Computed properties of Mn2Fe5Ni7 (P4/mmm)

The starting structure is that of NiFe (P4/mmm), with 2/7 of the Fe replaced by Mn in one ordered arrangement.

Method
The geometry is from PBEsol (our DFT code, 420 eV cutoff) under symmetry constraints. Single-point runs followed with r2SCAN (VASP) and TM (VASP). Values from the machine-learned potential MACE-MPA-0 follow a separate relaxation.

Computing times, on virtual CPUs of a shared AMD EPYC server
Method | k-points | One run
PBEsol (our DFT code) | 13×13×1 | 91 s on 1 CPU
r2SCAN (VASP) | 13×13×1 | not given
TM (VASP) | 13×13×1 | not given
MACE-MPA-0 | n/a | under 1 s on 1 CPU
PBEsol+DMFT (w2dynamics) | 14×14×2 | not given
One run is the wall time to compute the 14-atom cell from scratch, at fixed geometry with those k-points, plus any analysis of its bands, orbitals and charges, which differs between methods. DMFT's k-points and times are for primitive cells, which can have fewer atoms, and one run covers its bands and all the iterations of its loop.

The formation energy's elemental references include antiferromagnetic fcc Mn. TM is Tao and Mo's meta-GGA, which comes from an expansion of the density matrix. The density of states is a broadened average over interpolated bands, and can be 20% or more from the value at the Fermi level itself. The spins were started parallel, and another order may lie lower.

Properties
Property | Method and value
Formation energy (eV/atom) | PBEsol gives −0.024, MACE-MPA-0 gives −0.034
Bulk modulus (GPa) | PBEsol gives 206, MACE-MPA-0 gives 148
Density of states within 0.4 eV of E_F (states/eV per atom) | PBEsol gives 1.03, r2SCAN gives 0.59, TM gives 0.89
Shear modulus (GPa) | PBEsol gives 112, MACE-MPA-0 gives 81

The hybrid HSE06 in our DFT code has no result, as it relaxes the crystal to another structure. The hybrid HISS in our DFT code has no result, as it relaxes the crystal to another structure.

Stability
At 0 K, PBEsol finds no imaginary vibration at the zone centre.

Structure
data_Mn2Fe5Ni7
_symmetry_space_group_name_H-M 'P4/mmm'
_symmetry_Int_Tables_number 123
_cell_length_a 2.452
_cell_length_b 2.452
_cell_length_c 24.87
_cell_angle_alpha 90
_cell_angle_beta 90
_cell_angle_gamma 90
loop_
_atom_site_label
_atom_site_fract_x
_atom_site_fract_y
_atom_site_fract_z
Mn1 0 0 0.2857
Fe1 0 0 0.1428
Fe2 0 0 0
Fe3 0 0 0.4286
Ni1 0.5 0.5 0.2151
Ni2 0.5 0.5 0.0716
Ni3 0.5 0.5 0.3563
Ni4 0.5 0.5 0.5